Relaxed structures: SrSnO3

A uniaxial stress strained SrSnO3 along [110]. Positive strain is tensile. The atoms and the rest of the lattice relaxed, so that the only stress is the imposed one.

SrSnO3 (I4/mcm), -1.2% uniaxial strain along [110], relaxed in HSE06 (VASP):
{"group": "Fmmm", "cell": {"a": 7.928, "b": 8.044, "c": 8.242}, "sites": [["O", "8f", 0.25, 0.25, 0.25], ["O", "8g", 0.1975, 0, 0], ["O", "8h", 0, 0.1959, 0.5], ["Sn", "8e", 0.25, 0.25, 0], ["Sr", "8i", 0, 0, 0.2507]]}

SrSnO3 (I4/mcm), -1.2% uniaxial strain along [110], relaxed in PBEsol (VASP):
{"group": "Fmmm", "cell": {"a": 7.922, "b": 8.039, "c": 8.281}, "sites": [["O", "8f", 0.25, 0.25, 0.25], ["O", "8g", 0.1924, 0, 0], ["O", "8h", 0, 0.1905, 0.5], ["Sn", "8e", 0.25, 0.25, 0], ["Sr", "8i", 0, 0, 0.2506]]}

SrSnO3 (I4/mcm), -1.2% uniaxial strain along [110], relaxed in r2SCAN (VASP):
{"group": "Fmmm", "cell": {"a": 7.944, "b": 8.059, "c": 8.268}, "sites": [["O", "8f", 0.25, 0.25, 0.25], ["O", "8g", 0.1971, 0, 0], ["O", "8h", 0, 0.1955, 0.5], ["Sn", "8e", 0.25, 0.25, 0], ["Sr", "8i", 0, 0, 0.2506]]}

SrSnO3 (I4/mcm), -2.4% uniaxial strain along [110], relaxed in HSE06 (VASP):
{"group": "Fmmm", "cell": {"a": 7.832, "b": 8.064, "c": 8.27}, "sites": [["O", "8f", 0.25, 0.25, 0.25], ["O", "8g", 0.1967, 0, 0], ["O", "8h", 0, 0.1935, 0.5], ["Sn", "8e", 0.25, 0.25, 0], ["Sr", "8i", 0, 0, 0.2513]]}

SrSnO3 (I4/mcm), -2.4% uniaxial strain along [110], relaxed in PBEsol (VASP):
{"group": "Fmmm", "cell": {"a": 7.825, "b": 8.061, "c": 8.308}, "sites": [["O", "8f", 0.25, 0.25, 0.25], ["O", "8g", 0.1919, 0, 0], ["O", "8h", 0, 0.1879, 0.5], ["Sn", "8e", 0.25, 0.25, 0], ["Sr", "8i", 0, 0, 0.2512]]}

SrSnO3 (I4/mcm), -2.4% uniaxial strain along [110], relaxed in r2SCAN (VASP):
{"group": "Fmmm", "cell": {"a": 7.847, "b": 8.08, "c": 8.296}, "sites": [["O", "8f", 0.25, 0.25, 0.25], ["O", "8g", 0.1963, 0, 0], ["O", "8h", 0, 0.1929, 0.5], ["Sn", "8e", 0.25, 0.25, 0], ["Sr", "8i", 0, 0, 0.2513]]}

SrSnO3 (I4/mcm), -3.6% uniaxial strain along [110], relaxed in HSE06 (VASP):
{"group": "Fmmm", "cell": {"a": 7.736, "b": 8.085, "c": 8.3}, "sites": [["O", "8f", 0.25, 0.25, 0.25], ["O", "8g", 0.1958, 0, 0], ["O", "8h", 0, 0.1907, 0.5], ["Sn", "8e", 0.25, 0.25, 0], ["Sr", "8i", 0, 0, 0.2519]]}

SrSnO3 (I4/mcm), -3.6% uniaxial strain along [110], relaxed in PBEsol (VASP):
{"group": "Fmmm", "cell": {"a": 7.729, "b": 8.083, "c": 8.336}, "sites": [["O", "8f", 0.25, 0.25, 0.25], ["O", "8g", 0.1913, 0, 0], ["O", "8h", 0, 0.1851, 0.5], ["Sn", "8e", 0.25, 0.25, 0], ["Sr", "8i", 0, 0, 0.2517]]}

SrSnO3 (I4/mcm), -3.6% uniaxial strain along [110], relaxed in r2SCAN (VASP):
{"group": "Fmmm", "cell": {"a": 7.751, "b": 8.101, "c": 8.325}, "sites": [["O", "8f", 0.25, 0.25, 0.25], ["O", "8g", 0.1954, 0, 0], ["O", "8h", 0, 0.19, 0.5], ["Sn", "8e", 0.25, 0.25, 0], ["Sr", "8i", 0, 0, 0.2518]]}

SrSnO3 (I4/mcm), -3.6% uniaxial strain along [110], other dimensions held, relaxed in HSE06 (VASP):
{"group": "Fmmm", "cell": {"a": 7.736, "b": 8.024, "c": 8.215}, "sites": [["O", "8f", 0.25, 0.25, 0.25], ["O", "8g", 0.1955, 0, 0], ["O", "8h", 0, 0.1912, 0.5], ["Sn", "8e", 0.25, 0.25, 0], ["Sr", "8i", 0, 0, 0.2515]]}

SrSnO3 (I4/mcm), -3.6% uniaxial strain along [110], other dimensions held, relaxed in PBEsol (VASP):
{"group": "Fmmm", "cell": {"a": 7.729, "b": 8.018, "c": 8.254}, "sites": [["O", "8f", 0.25, 0.25, 0.25], ["O", "8g", 0.1909, 0, 0], ["O", "8h", 0, 0.1858, 0.5], ["Sn", "8e", 0.25, 0.25, 0], ["Sr", "8i", 0, 0, 0.2513]]}

SrSnO3 (I4/mcm), -3.6% uniaxial strain along [110], other dimensions held, relaxed in r2SCAN (VASP):
{"group": "Fmmm", "cell": {"a": 7.751, "b": 8.04, "c": 8.241}, "sites": [["O", "8f", 0.25, 0.25, 0.25], ["O", "8g", 0.1951, 0, 0], ["O", "8h", 0, 0.1906, 0.5], ["Sn", "8e", 0.25, 0.25, 0], ["Sr", "8i", 0, 0, 0.2515]]}
